Relaxed structures from a DFT study of interstitial Mg in Cu2O (Pn-3m)

They can include metastable forms and reference structures, such as a clean host or a free molecule. Learned potentials proposed many of the starting structures, and made any amorphous part.

A periodic cell (36 Cu, 1 Mg and 18 O atoms, charge +2), relaxed in r2SCAN:
55
Lattice="0 -4.2466 -8.4931 -8.4931 0 4.2466 -4.2466 8.4931 0" pbc="T T T"
O -3.262 0.917 -7.382
Cu -4.167 -2.221 -6.491
Cu -2.114 -0.154 -6.398
Cu -6.48 4.181 -6.414
Cu -6.277 -0.046 -6.345
Cu -4.451 1.864 -6.295
O -5.098 -1.073 -5.362
O -1.058 -1.233 -5.33
O -9.72 3.106 -5.327
O -5.456 3.09 -5.3
Cu -2.315 -2.323 -4.47
Cu -6.407 -2.072 -4.518
Cu -8.386 4.138 -4.526
Cu -4.037 0.051 -4.311
Cu -4.368 4.204 -4.265
Cu -8.296 -4.076 -4.246
Cu -10.755 2.071 -4.186
Cu -8.474 -0.004 -4.142
Cu -6.474 2.085 -4.121
O -2.986 1.253 -3.345
O -7.719 5.311 -3.171
O -7.069 -3.135 -3.115
O -7.466 1.02 -2.975
Cu -4.186 2.167 -2.263
Cu -6.509 4.152 -2.248
Mg -9.467 5.445 -2.205
Cu -8.352 -2.184 -2.125
Cu -1.892 0.411 -2.093
Cu -8.523 2.272 -2.1
Cu -11.445 3.617 -2.13
Cu -4.27 6.454 -2.057
Cu -6.84 6.662 -2.086
Cu -6.348 -0.114 -2.027
O -9.544 3.626 -1.275
O -5.275 -1.382 -1.177
O -5.341 3.152 -1.203
O -5.288 7.606 -0.966
Cu -4.171 -0.242 -0.21
Cu -6.413 2.126 -0.099
Cu -2.104 2.124 -0.084
Cu -10.513 2.45 -0.148
Cu -4.295 4.181 -0.073
Cu -8.508 -0.106 -0.021
Cu -8.41 4.177 0.143
Cu -10.705 6.44 0.124
Cu -6.249 6.481 0.238
O -3.195 0.946 0.85
O -7.478 1.076 0.987
O -11.826 5.303 1.084
O -7.363 5.318 1.171
Cu -6.464 -0.022 2.076
Cu -8.432 2.205 2.112
Cu -10.653 4.303 2.127
Cu -8.582 6.301 2.158
O -9.519 3.271 3.176

A periodic cell (36 Cu, 1 Mg and 18 O atoms), relaxed in r2SCAN:
55
Lattice="0 -4.2466 -8.4931 -8.4931 0 4.2466 -4.2466 8.4931 0" pbc="T T T"
O -3.275 0.892 -7.332
Cu -4.179 -2.164 -6.473
Cu -2.109 -0.167 -6.358
Cu -6.552 4.183 -6.405
Cu -6.296 -0.022 -6.329
Cu -4.491 1.848 -6.268
O -9.799 3.043 -5.407
O -1.058 -1.24 -5.278
O -5.085 -1.008 -5.332
O -5.551 3.062 -5.303
Cu -6.463 -2.067 -4.614
Cu -8.497 4.123 -4.594
Cu -2.319 -2.297 -4.376
Cu -4.418 4.168 -4.297
Cu -8.162 -4.04 -4.229
Cu -8.48 -0.025 -4.152
Cu -3.971 0.012 -4.218
Cu -10.796 2.044 -4.185
Cu -6.572 2.067 -4.132
O -2.932 1.242 -3.255
O -7.79 5.247 -3.238
O -7.021 -3.062 -3.079
O -7.494 0.983 -2.948
Cu -4.158 2.186 -2.239
Cu -6.515 4.285 -2.203
Mg -9.49 5.373 -2.204
Cu -8.312 -2.168 -2.051
Cu -3.099 -1.592 -2.117
Cu -8.554 2.247 -2.095
Cu -11.482 3.606 -2.112
Cu -4.391 6.422 -2.089
Cu -6.342 -0.139 -2.02
Cu -1.808 0.351 -2.037
O -9.552 3.599 -1.25
O -5.257 -1.416 -1.18
O -5.33 3.21 -1.24
O -5.13 7.657 -0.897
Cu -4.14 -0.244 -0.212
Cu -6.389 2.178 -0.135
Cu -2.138 2.171 -0.079
Cu -10.541 2.453 -0.108
Cu -4.269 4.167 -0.06
Cu -8.478 -0.092 -0.026
Cu -8.374 4.187 0.107
Cu -10.73 6.434 0.125
Cu -6.25 6.479 0.087
O -3.225 0.992 0.862
O -7.466 1.137 0.941
O -11.903 5.295 1.055
O -7.337 5.342 1.131
Cu -6.48 -0.005 2.02
Cu -8.422 2.246 2.097
Cu -10.716 4.314 2.108
Cu -8.603 6.286 2.098
O -9.551 3.294 3.148

A periodic cell (36 Cu, 1 Mg and 18 O atoms, charge +1, atomic moments summing to 0.9 μB), relaxed in r2SCAN:
55
Lattice="0 -4.2466 -8.4931 -8.4931 0 4.2466 -4.2466 8.4931 0" pbc="T T T"
O -3.26 0.908 -7.347
Cu -4.183 -2.181 -6.48
Cu -2.111 -0.16 -6.357
Cu -6.293 -0.024 -6.358
Cu -6.525 4.177 -6.415
Cu -4.488 1.846 -6.29
O -9.755 3.055 -5.387
O -1.064 -1.233 -5.273
O -5.102 -1.024 -5.349
O -5.521 3.064 -5.308
Cu -6.436 -2.061 -4.56
Cu -8.46 4.129 -4.567
Cu -2.311 -2.302 -4.368
Cu -4.421 4.179 -4.28
Cu -8.201 -4.055 -4.226
Cu -4.005 0.018 -4.235
Cu -10.764 2.054 -4.183
Cu -8.489 -0.015 -4.147
Cu -6.537 2.063 -4.135
O -2.962 1.24 -3.268
O -7.782 5.269 -3.203
O -7.053 -3.088 -3.08
O -7.487 0.994 -2.96
Cu -4.179 2.191 -2.24
Cu -6.514 4.274 -2.205
Mg -9.511 5.37 -2.198
Cu -8.346 -2.174 -2.066
Cu -3.123 -1.572 -2.134
Cu -1.831 0.358 -2.061
Cu -8.549 2.243 -2.09
Cu -11.487 3.603 -2.101
Cu -4.362 6.436 -2.1
Cu -6.346 -0.129 -2.023
O -9.565 3.589 -1.252
O -5.263 -1.411 -1.188
O -5.341 3.212 -1.224
O -5.157 7.655 -0.933
Cu -4.175 -0.229 -0.209
Cu -6.397 2.174 -0.118
Cu -2.13 2.156 -0.075
Cu -10.53 2.428 -0.113
Cu -4.274 4.187 -0.064
Cu -8.481 -0.089 -0.014
Cu -8.39 4.183 0.113
Cu -10.72 6.433 0.128
Cu -6.258 6.488 0.067
O -3.22 0.975 0.86
O -7.458 1.122 0.968
O -11.882 5.292 1.057
O -7.333 5.346 1.102
Cu -6.456 -0.01 2.04
Cu -8.422 2.238 2.106
Cu -10.706 4.309 2.118
Cu -8.583 6.289 2.095
O -9.546 3.286 3.158

A periodic cell (36 Cu, 1 Mg and 18 O atoms), relaxed in r2SCAN:
55
Lattice="0 -4.2466 -8.4931 -8.4931 0 4.2466 -4.2466 8.4931 0" pbc="T T T"
O -3.144 1.021 -7.439
Cu -3.987 -2.275 -6.698
Cu -2.111 -0.146 -6.418
Cu -6.24 4.074 -6.434
Cu -4.277 1.955 -6.298
O -5.196 -1.701 -5.433
O -1.042 -1.278 -5.392
O -9.583 3.352 -5.285
O -5.394 2.964 -5.193
Cu -6.138 1.177 -4.517
Cu -4.22 -0.367 -4.39
Cu -8.348 -4.126 -4.334
Mg -5.226 -3.398 -4.34
Cu -2.229 -2.284 -4.347
Cu -10.644 2.184 -4.264
Cu -4.36 4.143 -4.197
Cu -8.622 0.382 -4.13
Cu -7.276 3.325 -4.085
Cu -6.698 -1.094 -4.044
Cu -2.365 2.108 -4.043
O -7.056 -3.054 -3.45
O -7.756 5.288 -3.296
O -3.406 0.857 -3.179
O -7.691 1.609 -2.988
Cu -8.299 -2.11 -2.304
Cu -4.417 2.07 -2.156
Cu -2.219 -0.065 -2.108
Cu -4.316 6.413 -2.106
Cu -4.268 -2.047 -1.966
Cu -6.583 0.332 -2.037
Cu -6.622 4.469 -1.958
Cu -10.829 4.42 -1.922
Cu -8.79 2.483 -1.834
O -5.489 -0.923 -1.065
O -5.4 3.286 -1.123
O -5.307 7.501 -0.993
O -9.887 3.406 -0.678
Cu -8.585 -0.087 -0.073
Cu -4.198 -0.007 -0.109
Cu -1.868 2.144 -0.133
Cu -6.442 2.168 -0.049
Cu -4.268 4.235 -0.008
Cu -10.764 6.432 -0.018
Cu -6.369 6.363 0.039
Cu -8.54 4.377 0.187
O -2.853 0.903 0.803
O -7.544 1.051 0.966
O -11.81 5.313 1.047
O -7.31 5.289 1.234
Cu -6.502 -0.185 1.907
Cu -6.218 3.889 2.022
Cu -8.479 2.233 2.063
Cu -10.667 4.338 2.134
Cu -8.395 6.459 2.265
O -9.435 3.413 3.152

A periodic cell (36 Cu, 1 Mg and 18 O atoms, charge +2), relaxed in HSE06:
55
Lattice="0 -4.2466 -8.4931 -8.4931 0 4.2466 -4.2466 8.4931 0" pbc="T T T"
O -3.265 0.96 -7.384
Cu -4.178 -2.209 -6.506
Cu -2.118 -0.111 -6.394
Cu -6.437 4.193 -6.419
Cu -6.266 -0.048 -6.331
Cu -4.435 1.894 -6.288
O -5.085 -1.068 -5.361
O -9.722 3.1 -5.36
O -1.071 -1.219 -5.348
O -5.418 3.12 -5.292
Cu -6.333 -2.077 -4.467
Cu -8.471 4.142 -4.469
Cu -2.293 -2.288 -4.425
Cu -8.339 -4.098 -4.262
Cu -4.05 0.045 -4.274
Cu -8.476 0.003 -4.161
Cu -10.742 2.059 -4.22
Cu -6.44 2.069 -4.153
Cu -4.36 4.219 -4.228
O -3.005 1.267 -3.334
O -7.703 5.297 -3.174
O -7.107 -3.144 -3.142
O -7.449 1.022 -3.013
Cu -4.194 2.166 -2.235
Cu -6.498 4.164 -2.219
Mg -9.48 5.426 -2.218
Cu -8.372 -2.175 -2.146
Cu -6.329 -0.127 -2.077
Cu -1.916 0.395 -2.118
Cu -8.52 2.25 -2.123
Cu -11.409 3.635 -2.121
Cu -4.3 6.436 -2.07
Cu -6.937 6.67 -2.039
O -9.518 3.6 -1.265
O -5.273 -1.389 -1.191
O -5.343 3.153 -1.178
O -5.336 7.585 -1.004
Cu -4.227 -0.223 -0.18
Cu -8.531 -0.075 -0.056
Cu -6.392 2.097 -0.09
Cu -2.104 2.113 -0.055
Cu -10.476 2.424 -0.129
Cu -4.295 4.185 -0.053
Cu -8.398 4.273 0.093
Cu -10.688 6.37 0.08
Cu -6.236 6.467 0.241
O -3.201 0.933 0.874
O -7.489 1.07 0.98
O -11.805 5.301 1.104
O -7.34 5.317 1.188
Cu -6.458 -0.024 2.047
Cu -8.444 2.2 2.093
Cu -10.65 4.28 2.147
Cu -8.556 6.304 2.162
O -9.514 3.239 3.186

A periodic cell (36 Cu, 1 Mg and 18 O atoms, charge +1, net moment 1 μB), relaxed in HSE06:
55
Lattice="0 -4.2466 -8.4931 -8.4931 0 4.2466 -4.2466 8.4931 0" pbc="T T T"
O -3.261 0.948 -7.367
Cu -4.195 -2.164 -6.487
Cu -2.123 -0.11 -6.358
Cu -6.283 -0.013 -6.371
Cu -6.478 4.193 -6.424
Cu -4.468 1.884 -6.308
O -5.102 -0.999 -5.369
O -9.747 3.044 -5.434
O -1.087 -1.209 -5.293
O -5.475 3.091 -5.309
Cu -6.338 -2.032 -4.465
Cu -8.558 4.121 -4.499
Cu -2.298 -2.276 -4.335
Cu -8.239 -4.057 -4.214
Cu -8.495 0 -4.165
Cu -4.043 0.057 -4.235
Cu -10.749 2.038 -4.235
Cu -6.479 2.053 -4.155
Cu -4.417 4.184 -4.244
O -2.978 1.245 -3.262
O -7.768 5.242 -3.214
O -7.084 -3.084 -3.092
O -7.468 1.004 -3.004
Cu -4.189 2.168 -2.211
Cu -6.508 4.259 -2.189
Mg -9.517 5.357 -2.2
Cu -8.379 -2.154 -2.091
Cu -3.22 -1.581 -2.094
Cu -6.34 -0.141 -2.074
Cu -1.857 0.323 -2.088
Cu -8.54 2.231 -2.119
Cu -11.436 3.623 -2.093
Cu -4.346 6.429 -2.09
O -5.293 -1.412 -1.173
O -5.342 3.195 -1.197
O -9.544 3.558 -1.237
O -5.164 7.656 -0.955
Cu -4.25 -0.204 -0.155
Cu -6.379 2.135 -0.107
Cu -10.487 2.391 -0.094
Cu -4.286 4.193 -0.051
Cu -8.526 -0.053 -0.04
Cu -2.122 2.135 -0.046
Cu -8.389 4.265 0.07
Cu -10.729 6.339 0.089
Cu -6.238 6.485 0.06
O -3.23 0.972 0.894
O -7.472 1.111 0.966
O -11.868 5.264 1.094
O -7.311 5.352 1.099
Cu -6.453 -0.022 2.006
Cu -8.435 2.225 2.09
Cu -10.685 4.274 2.135
Cu -8.546 6.294 2.089
O -9.531 3.248 3.174

A periodic cell (36 Cu, 1 Mg and 18 O atoms), relaxed in HSE06:
55
Lattice="0 -4.2466 -8.4931 -8.4931 0 4.2466 -4.2466 8.4931 0" pbc="T T T"
O -3.278 0.926 -7.365
Cu -4.181 -2.155 -6.492
Cu -2.127 -0.114 -6.36
Cu -6.493 4.185 -6.424
Cu -6.268 -0.011 -6.34
Cu -4.467 1.886 -6.296
O -5.062 -0.981 -5.366
O -1.088 -1.208 -5.3
O -5.509 3.077 -5.302
Cu -6.343 -2.037 -4.526
Cu -8.593 4.099 -4.539
Cu -2.306 -2.282 -4.357
Cu -4.432 4.17 -4.25
Cu -8.193 -4.04 -4.208
Cu -8.499 -0.004 -4.16
Cu -4.006 0.065 -4.216
Cu -10.782 2.033 -4.238
Cu -6.511 2.049 -4.147
O -7.78 5.209 -3.267
O -2.944 1.262 -3.247
O -7.052 -3.043 -3.092
O -7.484 0.996 -2.986
Cu -4.174 2.163 -2.209
Cu -6.509 4.27 -2.189
Mg -9.494 5.375 -2.21
Cu -8.358 -2.146 -2.08
Cu -3.175 -1.622 -2.086
Cu -6.346 -0.144 -2.062
Cu -1.832 0.324 -2.06
Cu -8.549 2.243 -2.123
Cu -11.422 3.64 -2.095
Cu -4.378 6.424 -2.075
O -5.312 -1.413 -1.152
O -5.337 3.184 -1.21
O -9.521 3.58 -1.229
O -5.132 7.67 -0.909
Cu -4.22 -0.215 -0.173
Cu -6.378 2.136 -0.119
Cu -10.48 2.413 -0.095
Cu -4.29 4.174 -0.052
Cu -8.539 -0.049 -0.043
Cu -2.119 2.143 -0.048
Cu -8.357 4.278 0.066
Cu -10.76 6.327 0.09
Cu -6.232 6.47 0.08
O -3.225 0.977 0.887
O -7.488 1.128 0.947
O -11.902 5.258 1.103
O -7.308 5.342 1.147
Cu -6.48 -0.017 1.983
Cu -8.434 2.239 2.088
Cu -10.701 4.28 2.134
Cu -8.567 6.28 2.096
O -9.796 7.271 3.023
O -9.535 3.26 3.169

A periodic cell (36 Cu, 1 Mg and 18 O atoms), relaxed in HSE06:
55
Lattice="0 -4.2466 -8.4931 -8.4931 0 4.2466 -4.2466 8.4931 0" pbc="T T T"
O -3.154 1.048 -7.42
Cu -3.974 -2.371 -6.677
Cu -2.112 -0.114 -6.406
Cu -6.22 4.101 -6.443
Cu -4.282 2.005 -6.294
O -5.147 -1.712 -5.458
O -1.055 -1.274 -5.402
O -9.579 3.36 -5.285
O -5.414 3.007 -5.189
Cu -6.121 1.196 -4.495
Cu -4.201 -0.356 -4.374
Cu -8.338 -4.164 -4.325
Mg -5.212 -3.384 -4.345
Cu -2.223 -2.266 -4.321
Cu -10.637 2.2 -4.247
Cu -4.377 4.177 -4.198
Cu -6.677 -1.132 -4.064
Cu -8.624 0.356 -4.147
Cu -7.324 3.289 -4.07
Cu -2.348 2.098 -4.045
O -7.064 -3.089 -3.435
O -7.742 5.286 -3.276
O -3.381 0.875 -3.155
O -7.742 1.594 -2.964
Cu -8.316 -2.128 -2.305
Cu -2.187 -0.054 -2.111
Cu -4.397 2.081 -2.134
Cu -4.324 6.4 -2.112
Cu -4.339 -2.039 -2.033
Cu -6.585 0.305 -2.043
Cu -10.776 4.38 -1.96
Cu -6.586 4.436 -1.988
Cu -8.814 2.477 -1.819
O -5.385 3.283 -1.092
O -5.482 -0.937 -1.036
O -5.299 7.487 -1.004
O -9.885 3.409 -0.665
Cu -1.907 2.157 -0.161
Cu -8.601 -0.079 -0.088
Cu -4.193 -0.031 -0.095
Cu -6.452 2.167 -0.054
Cu -4.256 4.256 0.002
Cu -10.752 6.427 0.002
Cu -6.349 6.372 0.048
Cu -8.56 4.389 0.198
O -2.837 0.887 0.777
O -7.554 1.051 0.951
O -11.811 5.322 1.047
O -7.327 5.313 1.2
Cu -6.469 -0.108 1.923
Cu -6.222 3.916 2.035
Cu -8.488 2.214 2.058
Cu -10.676 4.34 2.13
Cu -8.445 6.454 2.219
O -9.456 3.394 3.129

A periodic cell (36 Cu, 1 Mg and 18 O atoms, charge +2), relaxed in DD-RSH-CAM:
55
Lattice="0 -4.2466 -8.4931 -8.4931 0 4.2466 -4.2466 8.4931 0" pbc="T T T"
O -3.223 0.967 -7.386
Cu -4.204 -2.162 -6.459
Cu -2.115 -0.112 -6.352
Cu -6.274 -0.012 -6.381
Cu -6.44 4.191 -6.425
Cu -4.456 1.864 -6.327
O -9.678 3.061 -5.41
O -1.091 -1.218 -5.272
O -5.138 -1.02 -5.341
O -5.412 3.105 -5.321
Cu -8.509 4.145 -4.453
Cu -6.348 -2.044 -4.403
Cu -2.298 -2.244 -4.273
Cu -10.69 2.028 -4.254
Cu -8.289 -4.093 -4.234
Cu -8.472 -0.014 -4.174
Cu -4.067 0.053 -4.246
Cu -6.429 2.056 -4.175
Cu -4.366 4.186 -4.236
O -2.981 1.217 -3.274
O -7.114 -3.138 -3.077
O -7.756 5.289 -3.145
O -7.438 1.009 -3.036
Cu -1.842 0.301 -2.153
Cu -4.18 2.165 -2.216
Cu -6.498 4.257 -2.186
Mg -9.536 5.331 -2.196
Cu -8.4 -2.181 -2.079
Cu -6.315 -0.141 -2.106
Cu -8.508 2.225 -2.126
Cu -11.413 3.564 -2.117
Cu -4.264 6.407 -2.116
Cu -3.301 -1.496 -2.034
O -5.259 -1.413 -1.2
O -5.33 3.2 -1.202
O -9.529 3.553 -1.249
O -5.193 7.607 -1.044
Cu -4.313 -0.178 -0.095
Cu -6.358 2.123 -0.115
Cu -10.462 2.37 -0.095
Cu -4.259 4.197 -0.063
Cu -8.499 -0.064 -0.047
Cu -2.116 2.104 -0.031
Cu -6.205 6.475 0.03
Cu -8.367 4.267 0.059
Cu -10.66 6.331 0.097
O -3.236 0.967 0.929
O -7.43 1.084 0.966
O -11.783 5.238 1.087
O -7.273 5.368 1.064
Cu -6.403 -0.032 2.018
Cu -8.406 2.196 2.079
Cu -10.628 4.235 2.145
Cu -8.495 6.308 2.083
O -9.498 3.193 3.189

A periodic cell (36 Cu, 1 Mg and 18 O atoms, charge +1, net moment 1 μB), relaxed in DD-RSH-CAM:
55
Lattice="0 -4.2466 -8.4931 -8.4931 0 4.2466 -4.2466 8.4931 0" pbc="T T T"
O -3.26 0.958 -7.387
Cu -4.204 -2.149 -6.467
Cu -2.121 -0.12 -6.383
Cu -6.268 0.026 -6.359
Cu -6.467 4.2 -6.411
Cu -4.445 1.895 -6.32
O -5.106 -0.977 -5.362
O -1.099 -1.22 -5.301
O -5.44 3.098 -5.311
Cu -8.624 4.085 -4.472
Cu -6.337 -1.99 -4.427
Cu -2.302 -2.305 -4.316
Cu -10.732 2.011 -4.259
Cu -8.231 -4.026 -4.202
Cu -8.496 -0.003 -4.176
Cu -4.049 0.089 -4.231
Cu -6.452 2.047 -4.171
Cu -4.4 4.18 -4.223
O -2.965 1.276 -3.254
O -7.819 5.196 -3.215
O -7.078 -3.068 -3.064
O -7.463 1.004 -3.032
Cu -4.196 2.185 -2.212
Cu -6.526 4.228 -2.225
Mg -9.526 5.34 -2.186
Cu -8.391 -2.161 -2.082
Cu -3.29 -1.579 -2.101
Cu -6.343 -0.158 -2.095
Cu -1.885 0.295 -2.096
Cu -8.536 2.228 -2.135
Cu -11.414 3.633 -2.08
Cu -4.339 6.429 -2.094
O -5.315 -1.444 -1.177
O -5.362 3.189 -1.202
O -9.514 3.56 -1.217
O -5.131 7.691 -0.969
Cu -4.277 -0.201 -0.137
Cu -8.548 -0.046 -0.054
Cu -6.381 2.114 -0.116
Cu -10.486 2.428 -0.078
Cu -4.303 4.196 -0.06
Cu -2.125 2.114 -0.021
Cu -6.218 6.548 0.042
Cu -8.354 4.293 0.079
Cu -10.729 6.299 0.087
O -3.249 0.977 0.932
O -7.478 1.102 0.958
O -11.852 5.243 1.12
O -7.261 5.396 1.084
Cu -6.455 -0.037 1.984
Cu -8.443 2.218 2.072
Cu -10.669 4.251 2.15
Cu -8.514 6.302 2.077
O -9.754 7.263 3.028
O -9.526 3.22 3.188

A periodic cell (36 Cu, 1 Mg and 18 O atoms), relaxed in DD-RSH-CAM:
55
Lattice="0 -4.2466 -8.4931 -8.4931 0 4.2466 -4.2466 8.4931 0" pbc="T T T"
O -3.272 0.953 -7.38
Cu -4.187 -2.154 -6.495
Cu -2.137 -0.096 -6.365
Cu -6.468 4.192 -6.421
Cu -6.26 -0.011 -6.348
Cu -4.475 1.88 -6.299
O -5.071 -0.989 -5.368
O -1.101 -1.199 -5.311
O -5.474 3.097 -5.293
Cu -6.322 -2.034 -4.481
Cu -8.609 4.115 -4.505
Cu -2.316 -2.264 -4.334
Cu -10.757 2.029 -4.27
Cu -8.228 -4.057 -4.212
Cu -8.499 -0.003 -4.161
Cu -4.032 0.083 -4.238
Cu -6.481 2.053 -4.152
Cu -4.425 4.186 -4.217
O -2.972 1.262 -3.252
O -7.798 5.23 -3.23
O -7.063 -3.072 -3.09
O -7.473 1.001 -3.008
Cu -4.184 2.169 -2.201
Cu -6.517 4.263 -2.184
Mg -9.514 5.353 -2.213
Cu -8.369 -2.147 -2.087
Cu -6.331 -0.159 -2.101
Cu -1.839 0.329 -2.098
Cu -8.543 2.244 -2.134
Cu -11.416 3.622 -2.085
Cu -4.345 6.424 -2.079
Cu -3.229 -1.591 -2.049
O -5.286 -1.435 -1.185
O -5.341 3.184 -1.194
O -9.517 3.582 -1.228
O -5.165 7.661 -0.954
Cu -4.277 -0.207 -0.141
Cu -8.555 -0.033 -0.068
Cu -6.381 2.119 -0.122
Cu -10.463 2.402 -0.081
Cu -2.12 2.117 -0.034
Cu -4.29 4.181 -0.047
Cu -8.364 4.302 0.062
Cu -10.727 6.308 0.083
Cu -6.214 6.478 0.093
O -3.239 0.961 0.902
O -7.498 1.119 0.939
O -11.866 5.253 1.117
O -7.296 5.345 1.141
Cu -6.475 -0.022 1.967
Cu -8.441 2.23 2.079
Cu -8.545 6.287 2.095
Cu -10.682 4.262 2.153
O -9.77 7.288 3.011
O -9.528 3.232 3.189

A periodic cell (36 Cu, 1 Mg and 18 O atoms), relaxed in DD-RSH-CAM:
55
Lattice="0 -4.2466 -8.4931 -8.4931 0 4.2466 -4.2466 8.4931 0" pbc="T T T"
O -3.154 1.054 -7.418
Cu -3.994 -2.386 -6.656
Cu -6.214 4.121 -6.465
Cu -2.113 -0.106 -6.404
Cu -4.268 2.038 -6.303
O -5.155 -1.707 -5.434
O -1.062 -1.272 -5.408
O -9.573 3.388 -5.266
O -5.407 3.043 -5.205
Cu -6.106 1.227 -4.494
Cu -4.193 -0.36 -4.357
Cu -8.339 -4.179 -4.33
Mg -5.22 -3.372 -4.338
Cu -2.23 -2.263 -4.321
Cu -8.64 0.359 -4.159
Cu -10.634 2.217 -4.235
Cu -4.365 4.189 -4.197
Cu -6.704 -1.161 -4.071
Cu -2.329 2.094 -4.051
Cu -7.346 3.307 -4.095
O -7.058 -3.122 -3.419
O -7.762 5.286 -3.283
O -3.372 0.888 -3.151
O -7.715 1.569 -2.995
Cu -8.325 -2.162 -2.291
Cu -2.185 -0.051 -2.111
Cu -4.39 2.091 -2.127
Cu -4.324 6.392 -2.112
Cu -4.36 -2.041 -2.042
Cu -6.586 0.303 -2.028
Cu -10.741 4.352 -1.957
Cu -6.59 4.425 -1.994
Cu -8.782 2.443 -1.834
O -5.382 3.282 -1.076
O -5.491 -0.944 -1.03
O -5.302 7.474 -1.016
O -9.839 3.38 -0.674
Cu -1.926 2.153 -0.162
Cu -8.609 -0.081 -0.092
Cu -4.202 -0.031 -0.101
Cu -6.453 2.165 -0.053
Cu -4.251 4.263 0.003
Cu -10.748 6.424 0.013
Cu -6.347 6.377 0.054
Cu -8.556 4.384 0.213
O -2.862 0.896 0.776
O -7.561 1.051 0.939
O -11.802 5.324 1.057
O -7.335 5.331 1.205
Cu -6.463 -0.083 1.933
Cu -6.228 3.914 2.026
Cu -8.495 2.204 2.055
Cu -10.669 4.333 2.129
Cu -8.462 6.478 2.206
O -9.46 3.378 3.134

A periodic cell (36 Cu and 18 O atoms), relaxed in DD-RSH-CAM:
54
Lattice="0 -4.2466 -8.4931 -8.4931 0 4.2466 -4.2466 8.4931 0" pbc="T T T"
O -3.176 1.063 -7.43
Cu -4.224 -2.115 -6.385
Cu -6.328 0.021 -6.376
Cu -2.115 0.001 -6.368
Cu -4.245 2.125 -6.382
Cu -6.367 4.248 -6.392
O -5.278 -1.053 -5.315
O -1.052 -1.063 -5.308
O -9.56 3.176 -5.328
O -5.315 3.182 -5.327
Cu -6.339 -2.102 -4.252
Cu -2.12 -2.126 -4.254
Cu -4.217 0.014 -4.258
Cu -10.614 2.117 -4.256
Cu -6.368 2.122 -4.252
Cu -8.504 4.237 -4.266
Cu -4.251 4.241 -4.261
Cu -8.473 0.006 -4.249
O -7.415 -3.161 -3.201
O -7.417 1.062 -3.174
O -3.16 1.08 -3.197
O -7.44 5.302 -3.209
Cu -8.477 -2.113 -2.128
Cu -6.358 -0.008 -2.117
Cu -2.108 0.01 -2.137
Cu -8.476 2.14 -2.127
Cu -4.228 2.138 -2.138
Cu -6.37 4.249 -2.146
Cu -10.596 4.274 -2.138
Cu -8.492 6.36 -2.133
Cu -4.237 6.372 -2.135
O -5.298 -1.075 -1.058
O -9.535 3.214 -1.074
O -5.296 3.198 -1.083
O -5.292 7.443 -1.077
Cu -8.482 0.007 -0.007
Cu -4.236 0.004 -0.014
Cu -10.591 2.142 -0.016
Cu -6.353 2.133 -0.019
Cu -2.102 2.131 -0.02
Cu -8.459 4.267 -0.016
Cu -4.234 4.25 -0.01
Cu -10.615 6.356 -0.006
Cu -6.35 6.383 -0.012
O -7.415 1.074 1.046
O -3.169 1.074 1.038
O -11.678 5.296 1.053
O -7.399 5.32 1.057
Cu -6.365 0.003 2.106
Cu -8.479 2.128 2.108
Cu -10.604 4.246 2.112
Cu -8.479 6.371 2.112
O -9.53 3.194 3.17
Cu -8.476 0.015 4.234

A periodic cell (36 Cu, 1 Mg and 18 O atoms, charge +2), relaxed in HSE06:
55
Lattice="0 -4.2466 -8.4931 -8.4931 0 4.2466 -4.2466 8.4931 0" pbc="T T T"
O -3.224 0.956 -7.383
Cu -4.206 -2.168 -6.459
Cu -2.112 -0.117 -6.353
Cu -6.282 -0.015 -6.384
Cu -6.445 4.193 -6.428
Cu -4.459 1.866 -6.333
O -9.669 3.068 -5.397
O -1.089 -1.218 -5.268
O -5.145 -1.024 -5.339
O -5.419 3.103 -5.324
Cu -8.499 4.149 -4.455
Cu -6.357 -2.047 -4.41
Cu -2.288 -2.248 -4.271
Cu -8.287 -4.087 -4.227
Cu -8.472 -0.018 -4.172
Cu -4.069 0.048 -4.246
Cu -10.693 2.04 -4.239
Cu -6.431 2.06 -4.175
Cu -4.354 4.184 -4.248
O -2.981 1.216 -3.279
O -7.745 5.289 -3.153
O -7.119 -3.133 -3.083
O -7.436 1.009 -3.036
Cu -1.84 0.298 -2.15
Cu -4.179 2.165 -2.221
Cu -6.491 4.257 -2.188
Mg -9.532 5.332 -2.196
Cu -8.4 -2.179 -2.08
Cu -3.317 -1.496 -2.055
Cu -6.318 -0.138 -2.098
Cu -8.505 2.223 -2.124
Cu -11.407 3.57 -2.116
Cu -4.268 6.409 -2.111
O -5.256 -1.406 -1.198
O -5.326 3.199 -1.202
O -9.526 3.543 -1.244
O -5.179 7.615 -1.032
Cu -4.302 -0.181 -0.105
Cu -6.356 2.125 -0.111
Cu -10.466 2.366 -0.099
Cu -4.259 4.198 -0.062
Cu -8.498 -0.063 -0.042
Cu -2.115 2.1 -0.034
Cu -6.218 6.48 0.019
Cu -8.374 4.252 0.068
Cu -10.657 6.345 0.105
O -3.238 0.966 0.92
O -7.43 1.083 0.967
O -11.782 5.246 1.088
O -7.283 5.364 1.057
Cu -6.401 -0.034 2.021
Cu -8.413 2.187 2.085
Cu -10.63 4.238 2.147
Cu -8.496 6.311 2.084
O -9.503 3.195 3.191
